Relaxed structures: Ag7Cu3

Films of Ag7Cu3 with (010) faces were cut to different thicknesses. Each has the bulk's composition, and bare surfaces. The in-plane lattice was held at the bulk's, and all atoms relaxed.

Ag7Cu3 (Amm2), relaxed in PBEsol:
{"group": "Amm2", "cell": {"a": 3.965, "b": 3.967, "c": 19.223}, "sites": [["Ag", "2a", 0, 0, 0.2027], ["Ag", "2a", 0, 0, 0.5935], ["Ag", "2a", 0, 0, 0.8118], ["Ag", "2b", 0.5, 0, 0.0937], ["Ag", "2b", 0.5, 0, 0.3118], ["Ag", "2b", 0.5, 0, 0.703], ["Ag", "2b", 0.5, 0, 0.9138], ["Cu", "2a", 0, 0, 0.0002], ["Cu", "2a", 0, 0, 0.416], ["Cu", "2b", 0.5, 0, 0.5003]]}

The (010) surface of Ag7Cu3 (Amm2), 4.0 Å film, relaxed in r2SCAN:
20
Lattice="19.4258 0 0 0 4.0026 0 0 0 14.9833" pbc="T T F"
Ag 11.408 2.001 6.081
Ag 13.475 0 6.308
Ag 7.802 2.001 6.412
Ag 5.688 0 6.542
Cu 9.607 0 6.477
Ag 17.666 0 6.508
Ag 15.538 2.001 6.467
Ag 3.502 2.001 6.669
Cu 0.123 2.001 6.878
Cu 1.697 0 6.954
Cu 11.41 0 8.03
Cu 9.836 2.001 8.105
Ag 13.215 2.001 8.314
Ag 15.401 0 8.442
Ag 7.953 0 8.476
Cu 19.32 0 8.507
Ag 5.825 2.001 8.517
Ag 17.515 2.001 8.572
Ag 3.762 0 8.675
Ag 1.695 2.001 8.902

The (010) surface of Ag7Cu3 (Amm2), 4.0 Å film, relaxed in PBEsol:
20
Lattice="19.2239 0 0 0 3.9656 0 0 0 14.9833" pbc="T T F"
Ag 11.298 1.983 6.122
Ag 13.341 0 6.318
Ag 7.709 1.983 6.425
Cu 9.503 0 6.477
Ag 17.462 0 6.526
Ag 15.375 1.983 6.475
Ag 5.631 0 6.553
Ag 3.494 1.983 6.682
Cu 0.101 1.983 6.866
Cu 1.692 0 6.953
Cu 11.304 0 8.031
Cu 9.713 1.983 8.117
Ag 13.106 1.983 8.301
Ag 15.243 0 8.43
Ag 7.85 0 8.458
Cu 19.115 0 8.506
Ag 5.763 1.983 8.509
Ag 17.321 1.983 8.558
Ag 3.729 0 8.665
Ag 1.686 1.983 8.861

The (010) surface of Ag7Cu3 (Amm2), 6.0 Å film, relaxed in r2SCAN:
30
Lattice="19.4258 0 0 0 4.0026 0 0 0 16.9667" pbc="T T F"
Ag 5.69 0 6.42
Ag 17.68 0 6.438
Ag 3.556 2.001 6.386
Ag 15.547 2.001 6.442
Ag 13.447 0 6.487
Ag 7.88 2.001 6.49
Ag 11.4 2.001 6.556
Cu 1.6 0 6.681
Cu 0.025 2.001 6.655
Cu 9.692 0 6.921
Ag 3.689 0 8.483
Ag 7.639 0 8.483
Cu 11.563 0 8.483
Ag 15.544 0 8.483
Cu 19.371 0 8.483
Ag 1.764 2.001 8.483
Ag 5.66 2.001 8.483
Cu 9.653 2.001 8.483
Ag 13.477 2.001 8.483
Ag 17.553 2.001 8.483
Cu 9.692 0 10.045
Cu 1.6 0 10.286
Cu 0.025 2.001 10.311
Ag 11.4 2.001 10.411
Ag 5.69 0 10.547
Ag 13.447 0 10.48
Ag 17.68 0 10.529
Ag 7.88 2.001 10.477
Ag 15.547 2.001 10.525
Ag 3.556 2.001 10.581

The (010) surface of Ag7Cu3 (Amm2), 6.0 Å film, relaxed in PBEsol:
30
Lattice="19.2239 0 0 0 3.9656 0 0 0 16.9667" pbc="T T F"
Ag 5.639 0 6.444
Ag 3.545 1.983 6.42
Ag 13.307 0 6.506
Ag 17.471 0 6.464
Ag 7.782 1.983 6.507
Ag 15.375 1.983 6.467
Ag 11.288 1.983 6.574
Cu 1.608 0 6.69
Cu 0.015 1.983 6.658
Cu 9.586 0 6.886
Ag 3.658 0 8.483
Ag 7.578 0 8.483
Cu 11.43 0 8.483
Ag 15.375 0 8.483
Cu 19.168 0 8.483
Ag 1.742 1.983 8.483
Ag 5.616 1.983 8.483
Cu 9.544 1.983 8.483
Ag 13.333 1.983 8.483
Ag 17.365 1.983 8.483
Cu 9.586 0 10.081
Cu 1.608 0 10.277
Cu 0.015 1.983 10.309
Ag 11.288 1.983 10.392
Ag 5.639 0 10.522
Ag 13.307 0 10.461
Ag 17.471 0 10.502
Ag 3.545 1.983 10.547
Ag 7.782 1.983 10.46
Ag 15.375 1.983 10.5

The (010) surface of Ag7Cu3 (Amm2), 7.9 Å film, relaxed in r2SCAN:
40
Lattice="19.4258 0 0 0 4.0026 0 0 0 18.95" pbc="T T F"
Ag 13.478 0 6.319
Ag 5.57 0 6.387
Ag 7.799 2.001 6.364
Ag 11.388 2.001 6.414
Ag 15.698 2.001 6.368
Ag 3.369 2.001 6.526
Ag 17.879 0 6.564
Cu 9.65 0 6.727
Cu 1.544 0 6.936
Cu 0.143 2.001 6.855
Cu 11.492 0 8.289
Cu 9.608 2.001 8.317
Ag 13.518 2.001 8.268
Ag 7.676 0 8.361
Ag 15.542 0 8.372
Ag 5.67 2.001 8.41
Ag 3.692 0 8.581
Ag 17.576 2.001 8.566
Cu 19.401 0 8.827
Ag 1.742 2.001 8.82
Cu 9.688 0 10.123
Ag 11.455 2.001 10.13
Ag 13.405 0 10.369
Ag 7.863 2.001 10.384
Ag 15.383 2.001 10.54
Ag 5.829 0 10.578
Ag 17.389 0 10.589
Cu 19.321 2.001 10.633
Cu 1.779 0 10.661
Ag 3.805 2.001 10.682
Cu 11.257 0 12.014
Cu 9.856 2.001 12.095
Cu 19.363 0 12.223
Ag 8.166 0 12.386
Ag 13.082 2.001 12.424
Ag 1.675 2.001 12.536
Ag 3.765 0 12.631
Ag 15.283 0 12.563
Ag 5.985 2.001 12.582
Ag 17.511 2.001 12.586

The (010) surface of Ag7Cu3 (Amm2), 7.9 Å film, relaxed in PBEsol:
40
Lattice="19.2239 0 0 0 3.9656 0 0 0 18.95" pbc="T T F"
Ag 5.526 0 6.427
Ag 13.34 0 6.359
Ag 7.705 1.983 6.402
Ag 11.277 1.983 6.446
Ag 15.515 1.983 6.402
Ag 17.656 0 6.582
Ag 3.373 1.983 6.558
Cu 9.545 0 6.723
Cu 0.126 1.983 6.85
Cu 1.556 0 6.932
Cu 11.375 0 8.307
Cu 9.507 1.983 8.333
Ag 13.372 1.983 8.292
Ag 7.605 0 8.381
Ag 15.377 0 8.387
Ag 5.619 1.983 8.43
Ag 3.658 0 8.589
Ag 17.386 1.983 8.566
Cu 19.193 0 8.799
Ag 1.722 1.983 8.803
Ag 11.334 1.983 10.147
Cu 9.581 0 10.151
Ag 13.27 0 10.361
Ag 7.774 1.983 10.384
Ag 15.231 1.983 10.52
Cu 1.763 0 10.643
Ag 5.765 0 10.563
Ag 17.217 0 10.569
Cu 19.119 1.983 10.617
Ag 3.76 1.983 10.658
Cu 11.168 0 12.018
Cu 9.738 1.983 12.1
Cu 19.157 0 12.227
Ag 8.044 0 12.368
Ag 12.985 1.983 12.392
Ag 15.138 0 12.523
Ag 1.665 1.983 12.504
Ag 5.904 1.983 12.548
Ag 17.316 1.983 12.548
Ag 3.728 0 12.591
